Sn3SiS8 (C2/m)

The starting structure is that of SnS2 (P-3m1), with 1/4 of the Sn replaced by Si in one ordered arrangement.

How was it computed?
GPAW relaxed the cell in PBE+D3(BJ), with GPAW's PBE PAW data sets, plane waves to 550 eV, Gaussian smearing of 0.02 eV, D3(BJ) dispersion. That geometry also served for the hybrid HSE06@PBE (GPAW). A copy was also relaxed with the machine-learned potential MACE-MPA-0+D3(BJ).

Computing times, on virtual CPUs of a shared server
Method | k-points | One run
PBE+D3(BJ) (GPAW) | 5×5×5 | 3.2 min on 4 CPUs
r2SCAN+rVV10 (VASP) | 5×5×5 | not given
HSE06@PBE (GPAW) | 3×3×3 | 3.2 min on 4 CPUs
MACE-MPA-0+D3(BJ) | n/a | under 1 s on 1 CPU
One run is the wall time to compute the 12-atom cell from scratch, at fixed geometry with those k-points, plus any analysis of its bands, orbitals and charges, which differs between methods.

The HSE06@PBE k-mesh misses a band edge, which was reached by a step of 0.46 eV along the PBE+D3(BJ) bands. The formation energy's elemental references include the S8 molecule.

Where are the atoms?
data_Sn3SiS8
_symmetry_space_group_name_H-M 'C2/m'
_symmetry_Int_Tables_number 12
_cell_length_a 11.571
_cell_length_b 7.142
_cell_length_c 6.177
_cell_angle_alpha 90
_cell_angle_beta 90.21
_cell_angle_gamma 90
loop_
_atom_site_label
_atom_site_fract_x
_atom_site_fract_y
_atom_site_fract_z
Si1 0 0.5 0.5
S1 0.1293 0 0.8397
S2 0.3769 0 0.1966
S3 0.122 0.2717 0.3465
Sn1 0 0.2551 0
Sn2 0 0 0.5

What is known of its stability?
At 0 K, MACE-MPA-0+D3(BJ) finds no imaginary vibration at the zone centre.

What does the calculation predict?
Property | Method and value
Band gap (eV) | PBE+D3(BJ) gives 1.13, HSE06@PBE gives 1.91
Formation energy (eV/atom) | PBE+D3(BJ) gives −0.568, MACE-MPA-0+D3(BJ) gives −0.562
Volume per atom (Å³) | PBE+D3(BJ) gives 21.27, MACE-MPA-0+D3(BJ) gives 21.22
Bulk modulus (GPa) | MACE-MPA-0+D3(BJ) gives 44

In PBE+D3(BJ) the gap is indirect; the valence edge is mainly S p; the conduction edge is mainly Sn s and S p.